Relaxed structures: ScAlSi

In ScAlSi, every Sc atom was replaced by Ti, Y or Hf. Each began in the structure of ScAlSi, and the atoms and the lattice relaxed within its symmetry.

ScAlSi (P-62m), relaxed in PBEsol (our DFT code):
{"group": "P-62m", "cell": {"a": 6.762, "c": 3.812}, "sites": [["Al", "3g", 0, 0.7392, 0.5], ["Sc", "3f", 0, 0.39, 0], ["Si", "1a", 0, 0, 0], ["Si", "2d", "1/3", "2/3", 0.5]]}

ScAlSi (P-62m), relaxed in SG4 (VASP):
{"group": "P-62m", "cell": {"a": 6.764, "c": 3.812}, "sites": [["Al", "3g", 0, 0.7395, 0.5], ["Sc", "3f", 0, 0.3905, 0], ["Si", "1a", 0, 0, 0], ["Si", "2d", "1/3", "2/3", 0.5]]}

TiAlSi (P-62m), relaxed in PBEsol (our DFT code):
{"group": "P-62m", "cell": {"a": 6.602, "c": 3.527}, "sites": [["Al", "3g", 0, 0.7326, 0.5], ["Si", "1a", 0, 0, 0], ["Si", "2d", "1/3", "2/3", 0.5], ["Ti", "3f", 0, 0.3916, 0]]}

TiAlSi (P-62m), relaxed in SG4 (VASP):
{"group": "P-62m", "cell": {"a": 6.602, "c": 3.526}, "sites": [["Al", "3g", 0, 0.7329, 0.5], ["Si", "1a", 0, 0, 0], ["Si", "2d", "1/3", "2/3", 0.5], ["Ti", "3f", 0, 0.392, 0]]}

YAlSi (P-62m), relaxed in SG4 (VASP):
{"group": "P-62m", "cell": {"a": 6.974, "c": 4.053}, "sites": [["Al", "3g", 0, 0.7445, 0.5], ["Si", "1a", 0, 0, 0], ["Si", "2d", "1/3", "2/3", 0.5], ["Y", "3f", 0, 0.3913, 0]]}

HfAlSi (P-62m), relaxed in PBEsol (our DFT code):
{"group": "P-62m", "cell": {"a": 6.736, "c": 3.715}, "sites": [["Al", "3g", 0, 0.7378, 0.5], ["Hf", "3f", 0, 0.3946, 0], ["Si", "1a", 0, 0, 0], ["Si", "2d", "1/3", "2/3", 0.5]]}

HfAlSi (P-62m), relaxed in SG4 (VASP):
{"group": "P-62m", "cell": {"a": 6.735, "c": 3.72}, "sites": [["Al", "3g", 0, 0.7386, 0.5], ["Hf", "3f", 0, 0.3953, 0], ["Si", "1a", 0, 0, 0], ["Si", "2d", "1/3", "2/3", 0.5]]}

TiAlSi (P-62m), held on the lattice of ScAlSi, relaxed in r2SCAN (our DFT code):
{"group": "P-62m", "cell": {"a": 6.779, "c": 3.858}, "sites": [["Al", "3g", 0, 0.7359, 0.5], ["Si", "1a", 0, 0, 0], ["Si", "2d", "1/3", "2/3", 0.5], ["Ti", "3f", 0, 0.3888, 0]]}

TiAlSi (P-62m), held on the lattice of ScAlSi, relaxed in PBEsol (our DFT code):
{"group": "P-62m", "cell": {"a": 6.762, "c": 3.812}, "sites": [["Al", "3g", 0, 0.7351, 0.5], ["Si", "1a", 0, 0, 0], ["Si", "2d", "1/3", "2/3", 0.5], ["Ti", "3f", 0, 0.3898, 0]]}

TiAlSi (P-62m), held on the lattice of ScAlSi, relaxed in SG4 (VASP):
{"group": "P-62m", "cell": {"a": 6.764, "c": 3.812}, "sites": [["Al", "3g", 0, 0.7356, 0.5], ["Si", "1a", 0, 0, 0], ["Si", "2d", "1/3", "2/3", 0.5], ["Ti", "3f", 0, 0.3905, 0]]}
